Relaxed structures: TaNbV2O10

In TaNbV2O10, every Nb atom was replaced by Sb or Bi. Each began in the structure of TaNbV2O10, and the atoms and the lattice relaxed within its symmetry.

TaNbV2O10 (Amm2), relaxed in r2SCAN (our DFT code):
{"group": "Amm2", "cell": {"a": 6.895, "b": 6.914, "c": 9.051}, "sites": [["Nb", "2a", 0, 0, 0.2031], ["O", "2a", 0, 0, 0.9922], ["O", "2b", 0.5, 0, 0.4932], ["O", "4c", 0.2057, 0, 0.6942], ["O", "4c", 0.2954, 0, 0.1915], ["O", "4d", 0, 0.2218, 0.3118], ["O", "4e", 0.5, 0.2243, 0.8107], ["Ta", "2b", 0.5, 0, 0.7021], ["V", "2a", 0, 0, 0.7973], ["V", "2b", 0.5, 0, 0.2956]]}

TaNbV2O10 (Amm2), relaxed in PBEsol (VASP):
{"group": "Amm2", "cell": {"a": 6.896, "b": 6.915, "c": 9.082}, "sites": [["Nb", "2a", 0, 0, 0.2024], ["O", "2a", 0, 0, 0.9927], ["O", "2b", 0.5, 0, 0.493], ["O", "4c", 0.2072, 0, 0.6954], ["O", "4c", 0.2933, 0, 0.1927], ["O", "4d", 0, 0.2231, 0.3103], ["O", "4e", 0.5, 0.2259, 0.8099], ["Ta", "2b", 0.5, 0, 0.7014], ["V", "2a", 0, 0, 0.798], ["V", "2b", 0.5, 0, 0.2959]]}

TaNbV2O10 (Amm2), relaxed in PBEsol+U (our DFT code):
{"group": "Amm2", "cell": {"a": 6.894, "b": 6.91, "c": 9.077}, "sites": [["Nb", "2a", 0, 0, 0.2023], ["O", "2a", 0, 0, 0.9927], ["O", "2b", 0.5, 0, 0.4933], ["O", "4c", 0.2071, 0, 0.6952], ["O", "4c", 0.2936, 0, 0.1928], ["O", "4d", 0, 0.2228, 0.3106], ["O", "4e", 0.5, 0.2252, 0.8099], ["Ta", "2b", 0.5, 0, 0.7014], ["V", "2a", 0, 0, 0.7976], ["V", "2b", 0.5, 0, 0.2959]]}

TaSbV2O10 (Amm2), relaxed in PBEsol (VASP):
{"group": "Amm2", "cell": {"a": 6.844, "b": 6.88, "c": 9.098}, "sites": [["O", "2a", 0, 0, 0.9929], ["O", "2b", 0.5, 0, 0.49], ["O", "4c", 0.2063, 0, 0.6907], ["O", "4c", 0.2939, 0, 0.1881], ["O", "4d", 0, 0.2265, 0.3214], ["O", "4e", 0.5, 0.2253, 0.8097], ["Sb", "2a", 0, 0, 0.2036], ["Ta", "2b", 0.5, 0, 0.6997], ["V", "2a", 0, 0, 0.7977], ["V", "2b", 0.5, 0, 0.2961]]}

TaSbV2O10 (Amm2), relaxed in PBEsol+U (our DFT code):
{"group": "Amm2", "cell": {"a": 6.845, "b": 6.872, "c": 9.081}, "sites": [["O", "2a", 0, 0, 0.9932], ["O", "2b", 0.5, 0, 0.4905], ["O", "4c", 0.2063, 0, 0.6907], ["O", "4c", 0.2941, 0, 0.1883], ["O", "4d", 0, 0.2256, 0.321], ["O", "4e", 0.5, 0.2245, 0.8101], ["Sb", "2a", 0, 0, 0.2032], ["Ta", "2b", 0.5, 0, 0.7], ["V", "2a", 0, 0, 0.7972], ["V", "2b", 0.5, 0, 0.2959]]}

TaBiV2O10 (Amm2), unstable to distortion according to a learned potential, relaxed in PBEsol (VASP):
{"group": "Amm2", "cell": {"a": 6.969, "b": 6.953, "c": 9.153}, "sites": [["Bi", "2a", 0, 0, 0.2097], ["O", "2a", 0, 0, 0.9851], ["O", "2b", 0.5, 0, 0.489], ["O", "4c", 0.206, 0, 0.6895], ["O", "4c", 0.3051, 0, 0.1827], ["O", "4d", 0, 0.2338, 0.3387], ["O", "4e", 0.5, 0.2239, 0.8054], ["Ta", "2b", 0.5, 0, 0.6974], ["V", "2a", 0, 0, 0.7923], ["V", "2b", 0.5, 0, 0.2938]]}

TaBiV2O10 (Amm2), unstable to distortion according to a learned potential, relaxed in PBEsol+U (our DFT code):
{"group": "Amm2", "cell": {"a": 6.967, "b": 6.948, "c": 9.149}, "sites": [["Bi", "2a", 0, 0, 0.2087], ["O", "2a", 0, 0, 0.9851], ["O", "2b", 0.5, 0, 0.4896], ["O", "4c", 0.2061, 0, 0.6897], ["O", "4c", 0.3049, 0, 0.1836], ["O", "4d", 0, 0.2331, 0.3375], ["O", "4e", 0.5, 0.2233, 0.8056], ["Ta", "2b", 0.5, 0, 0.6977], ["V", "2a", 0, 0, 0.792], ["V", "2b", 0.5, 0, 0.2942]]}

TaBiV2O10 (Amm2), held on the lattice of TaNbV2O10, relaxed in r2SCAN (our DFT code):
{"group": "Amm2", "cell": {"a": 6.895, "b": 6.915, "c": 9.051}, "sites": [["Bi", "2a", 0, 0, 0.2088], ["O", "2a", 0, 0, 0.9867], ["O", "2b", 0.5, 0, 0.49], ["O", "4c", 0.2044, 0, 0.6871], ["O", "4c", 0.3054, 0, 0.1804], ["O", "4d", 0, 0.2314, 0.3378], ["O", "4e", 0.5, 0.2231, 0.8091], ["Ta", "2b", 0.5, 0, 0.6995], ["V", "2a", 0, 0, 0.7928], ["V", "2b", 0.5, 0, 0.2934]]}

TaBiV2O10 (Amm2), held on the lattice of TaNbV2O10, relaxed in PBEsol (VASP):
{"group": "Amm2", "cell": {"a": 6.896, "b": 6.914, "c": 9.082}, "sites": [["Bi", "2a", 0, 0, 0.2113], ["O", "2a", 0, 0, 0.9865], ["O", "2b", 0.5, 0, 0.4888], ["O", "4c", 0.2052, 0, 0.6871], ["O", "4c", 0.3056, 0, 0.1784], ["O", "4d", 0, 0.2338, 0.3419], ["O", "4e", 0.5, 0.2243, 0.8077], ["Ta", "2b", 0.5, 0, 0.6979], ["V", "2a", 0, 0, 0.7929], ["V", "2b", 0.5, 0, 0.2924]]}

TaBiV2O10 (Amm2), held on the lattice of TaNbV2O10, relaxed in PBEsol+U (our DFT code):
{"group": "Amm2", "cell": {"a": 6.895, "b": 6.91, "c": 9.077}, "sites": [["Bi", "2a", 0, 0, 0.2102], ["O", "2a", 0, 0, 0.9864], ["O", "2b", 0.5, 0, 0.4895], ["O", "4c", 0.2054, 0, 0.6872], ["O", "4c", 0.3053, 0, 0.1793], ["O", "4d", 0, 0.233, 0.3406], ["O", "4e", 0.5, 0.2237, 0.8079], ["Ta", "2b", 0.5, 0, 0.6983], ["V", "2a", 0, 0, 0.7925], ["V", "2b", 0.5, 0, 0.2929]]}
